Relaxed structures: SiC

In SiC, every C atom was replaced by Ge or Sn. Each began in the structure of SiC, and the atoms and the lattice relaxed within its symmetry.

SiC (P3m1), unstable to distortion according to a learned potential, relaxed in r2SCAN+rVV10 (our DFT code):
{"group": "P3m1", "cell": {"a": 2.734, "c": 10.06}, "sites": [["C", "1a", 0, 0, 0.6031], ["C", "1c", "2/3", "1/3", 0.4005], ["C", "1c", "2/3", "1/3", 0.5517], ["Si", "1a", 0, 0, 0.7965], ["Si", "1b", "1/3", "2/3", 0.0814], ["Si", "1b", "1/3", "2/3", 0.3168]]}

SiC (P3m1), unstable to distortion according to a learned potential, relaxed in rVV10 (our DFT code):
{"group": "P3m1", "cell": {"a": 2.768, "c": 10.383}, "sites": [["C", "1a", 0, 0, 0.5996], ["C", "1c", "2/3", "1/3", 0.402], ["C", "1c", "2/3", "1/3", 0.5492], ["Si", "1a", 0, 0, 0.7887], ["Si", "1b", "1/3", "2/3", 0.0902], ["Si", "1b", "1/3", "2/3", 0.3202]]}

SiC (P3m1), unstable to distortion according to a learned potential, relaxed in LDA (CP2K):
{"group": "P3m1", "cell": {"a": 2.702, "c": 9.772}, "sites": [["C", "1a", 0, 0, 0.606], ["C", "1c", "2/3", "1/3", 0.4003], ["C", "1c", "2/3", "1/3", 0.5548], ["Si", "1a", 0, 0, 0.8045], ["Si", "1b", "1/3", "2/3", 0.0718], ["Si", "1b", "1/3", "2/3", 0.3126]]}

SiGe (P3m1), relaxed in r2SCAN+rVV10 (our DFT code):
{"group": "P3m1", "cell": {"a": 3.916, "c": 9.589}, "sites": [["Ge", "1a", 0, 0, 0.6716], ["Ge", "1c", "2/3", "1/3", 0.3282], ["Ge", "1c", "2/3", "1/3", 0.5831], ["Si", "1a", 0, 0, 0.9217], ["Si", "1b", "1/3", "2/3", 0.2454], ["Si", "1b", "1/3", "2/3", 0]]}

SiGe (P3m1), relaxed in rVV10 (our DFT code):
{"group": "P3m1", "cell": {"a": 3.981, "c": 9.754}, "sites": [["Ge", "1a", 0, 0, 0.6732], ["Ge", "1c", "2/3", "1/3", 0.3269], ["Ge", "1c", "2/3", "1/3", 0.583], ["Si", "1a", 0, 0, 0.9231], ["Si", "1b", "1/3", "2/3", 0.0002], ["Si", "1b", "1/3", "2/3", 0.2437]]}

SiGe (P3m1), relaxed in LDA (CP2K):
{"group": "P3m1", "cell": {"a": 3.879, "c": 9.495}, "sites": [["Ge", "1a", 0, 0, 0.6712], ["Ge", "1c", "2/3", "1/3", 0.3285], ["Ge", "1c", "2/3", "1/3", 0.5832], ["Si", "1a", 0, 0, 0.9213], ["Si", "1b", "1/3", "2/3", 0], ["Si", "1b", "1/3", "2/3", 0.2457]]}
